Monoclinic PdPtI4 from first principles

The starting structure is that of PdI2 (P2_1/c), with half of the Pd replaced by Pt in one ordered arrangement.

How was it computed?
We optimised the atoms and lattice with plane-wave PBEsol in our DFT code, keeping the symmetry. We then ran the hybrid HSE06 (VASP) on the result. For comparison we relaxed it with the machine-learned potential MACE-MPA-0.

Computing times, on virtual CPUs of a shared Intel Xeon (Granite Rapids) server
Method | k-points | One run
PBEsol (our DFT code) | 4×3×4 | 4.2 min on 1 CPU
GLLB-SC (GPAW) | 4×3×4 | not given
HSE06 (VASP) | 2×2×2 | not given
MACE-MPA-0 | n/a | under 1 s on 1 CPU
One run is the wall time to compute the 12-atom cell from scratch, at fixed geometry with those k-points, plus any analysis of its bands, orbitals and charges, which differs between methods.

Spin-orbit coupling is left out of the properties listed below, though the crystal holds I and Pt. The formation energy's elemental references include the I2 molecule. In PBEsol, the valence edge lies off the points of symmetry and was only roughly located, which at times puts the hole mass 10% or more off.

Where are the atoms?
data_PdPtI4
_symmetry_space_group_name_H-M 'Pc'
_symmetry_Int_Tables_number 7
_cell_length_a 6.77
_cell_length_b 8.41
_cell_length_c 6.86
_cell_angle_alpha 90
_cell_angle_beta 105.62
_cell_angle_gamma 90
loop_
_atom_site_label
_atom_site_fract_x
_atom_site_fract_y
_atom_site_fract_z
Pd1 0.239 0.1238 0.0049
I1 0.9871 0.1595 0.2279
I2 0.0122 0.6586 0.2719
I3 0.4619 0.0902 0.7494
I4 0.5393 0.4115 0.2506
Pt1 0.7605 0.6234 0.4953

What is known of its stability?
At 0 K, PBEsol finds no imaginary vibration at the zone centre.

What does the calculation predict?
Property | PBEsol | HSE06 | MACE-MPA-0
Band gap (eV) | 0.67 | 1.49 | n/a
Formation energy (eV/atom) | −0.400 | n/a | −0.368
Volume per atom (Å³) | 31.34 | n/a | 35.98
Bulk modulus (GPa) | 13 | n/a | 9
Harmonic-mean hole mass (m_e) | 0.67 | n/a | n/a
Shear modulus (GPa) | 10 | n/a | 7

In PBEsol the gap is direct; the valence edge is mainly I p and Pt d; the conduction edge is mainly I p and Pd d. Local-orbital LDA in the program SIESTA disagrees on the formation energy, giving −0.577 eV/atom.